Relaxed structures: AlB2As2P

One point defect at a time was put into AlB2As2P: Al vacancy (site 2 of 2); B-on-Al antisite (site 2 of 2); B-on-P antisite (site 1 of 2). The perfect cell has 48 atoms. Its lattice was held, and the atoms relaxed.

A neutral Al vacancy (site 2 of 2) in AlB2As2P (P3m1), 48-atom cell, relaxed in PBEsol (VASP):
{"group": "P3m1", "cell": {"a": 6.934, "c": 17.929}, "sites": [["Al", "1c", "2/3", "1/3", 0.0109], ["Al", "3d", 0.0193, 0.5096, 0.816], ["Al", "3d", 0.1678, 0.3356, 0.0079], ["As", "1a", 0, 0, 0.0782], ["As", "1a", 0, 0, 0.6885], ["As", "1c", "2/3", "1/3", 0.5252], ["As", "1c", "2/3", "1/3", 0.877], ["As", "3d", 0.0018, 0.5009, 0.0783], ["As", "3d", 0.0028, 0.5014, 0.6783], ["As", "3d", 0.1336, 0.2672, 0.8745], ["As", "3d", 0.1661, 0.3323, 0.5252], ["B", "1a", 0, 0, 0.1942], ["B", "1a", 0, 0, 0.4854], ["B", "1c", "2/3", "1/3", 0.3398], ["B", "1c", "2/3", "1/3", 0.6429], ["B", "3d", 0.0002, 0.5001, 0.1946], ["B", "3d", 0.0004, 0.5002, 0.4859], ["B", "3d", 0.1629, 0.3257, 0.642], ["B", "3d", 0.1667, 0.3334, 0.3398], ["P", "1a", 0, 0, 0.3752], ["P", "1c", "2/3", "1/3", 0.2285], ["P", "3d", 0.1666, 0.3333, 0.2286], ["P", "3d", 0.5001, 0.0001, 0.3755]]}

A neutral B-on-Al antisite (site 2 of 2) in AlB2As2P (P3m1), 48-atom cell, relaxed in PBEsol (VASP):
{"group": "P3m1", "cell": {"a": 6.934, "c": 17.929}, "sites": [["Al", "1c", "2/3", "1/3", 0.0221], ["Al", "3d", 0.1634, 0.3269, 0.0062], ["Al", "3d", 0.508, 0.016, 0.815], ["As", "1a", 0, 0, 0.0771], ["As", "1a", 0, 0, 0.6913], ["As", "1c", "2/3", "1/3", 0.5231], ["As", "1c", "2/3", "1/3", 0.8907], ["As", "3d", 0.0129, 0.5064, 0.0767], ["As", "3d", 0.154, 0.308, 0.8677], ["As", "3d", 0.1653, 0.3306, 0.5262], ["As", "3d", 0.5018, 0.0035, 0.6786], ["B", "1a", 0, 0, 0.1945], ["B", "1a", 0, 0, 0.4857], ["B", "1a", 0, 0, 0.8194], ["B", "1c", "2/3", "1/3", 0.3395], ["B", "1c", "2/3", "1/3", 0.6387], ["B", "3d", 0.0007, 0.5004, 0.4861], ["B", "3d", 0.0033, 0.5017, 0.1942], ["B", "3d", 0.1645, 0.329, 0.6447], ["B", "3d", 0.1669, 0.3337, 0.3398], ["P", "1a", 0, 0, 0.375], ["P", "1c", "2/3", "1/3", 0.2271], ["P", "3d", 0.0008, 0.5004, 0.3751], ["P", "3d", 0.167, 0.3341, 0.2283]]}

A neutral B-on-P antisite (site 1 of 2) in AlB2As2P (P3m1), 48-atom cell, relaxed in PBEsol (VASP):
{"group": "P3m1", "cell": {"a": 6.934, "c": 17.929}, "sites": [["Al", "1a", 0, 0, 0.0099], ["Al", "1b", "1/3", "2/3", 0.8134], ["Al", "3d", 0.34, 0.17, 0.8131], ["Al", "3d", 0.5043, 0.0086, 0.016], ["As", "1a", 0, 0, 0.5217], ["As", "1a", 0, 0, 0.8756], ["As", "1b", "1/3", "2/3", 0.0797], ["As", "1b", "1/3", "2/3", 0.676], ["As", "3d", 0.0018, 0.5009, 0.8815], ["As", "3d", 0.3246, 0.1623, 0.0846], ["As", "3d", 0.3342, 0.1671, 0.676], ["As", "3d", 0.5002, 0.0004, 0.5216], ["B", "1a", 0, 0, 0.231], ["B", "1a", 0, 0, 0.3317], ["B", "1a", 0, 0, 0.6387], ["B", "1b", "1/3", "2/3", 0.197], ["B", "1b", "1/3", "2/3", 0.4837], ["B", "3d", 0.3067, 0.1533, 0.2018], ["B", "3d", 0.3332, 0.1666, 0.4829], ["B", "3d", 0.5001, 0.0001, 0.6381], ["B", "3d", 0.5001, 0.0002, 0.3392], ["P", "1b", "1/3", "2/3", 0.3738], ["P", "3d", 0.0001, 0.5, 0.2286], ["P", "3d", 0.3301, 0.165, 0.3726]]}
